Relaxed structures: SrS

Films of SrS were cut with (001) or (110) faces. Each has the bulk's composition, and bare surfaces. The in-plane lattice was held at the bulk's, and all atoms relaxed.

The (001) surface of SrS (Fm-3m), 12.1 Å film, relaxed in PBE (GPAW):
8
Lattice="4.2852 0 0 0 4.2852 0 0 0 22.0773" pbc="T T F"
S 0 0 6.486
Sr 2.143 2.143 6.557
Sr 0 0 9.507
S 2.143 2.143 9.525
S 0 0 12.552
Sr 2.143 2.143 12.57
Sr 0 0 15.52
S 2.143 2.143 15.591

The (110) surface of SrS (Fm-3m), 12.8 Å film, relaxed in PBE (GPAW):
12
Lattice="4.2852 0 0 0 6.0602 0 0 0 23.6977" pbc="T T F"
S 2.143 0 6.527
Sr 2.143 3.03 6.655
Sr 0 0 8.528
S 0 3.03 8.595
S 2.143 0 10.789
Sr 2.143 3.03 10.828
Sr 0 0 12.87
S 0 3.03 12.909
S 2.143 0 15.103
Sr 2.143 3.03 15.169
Sr 0 0 17.043
S 0 3.03 17.171
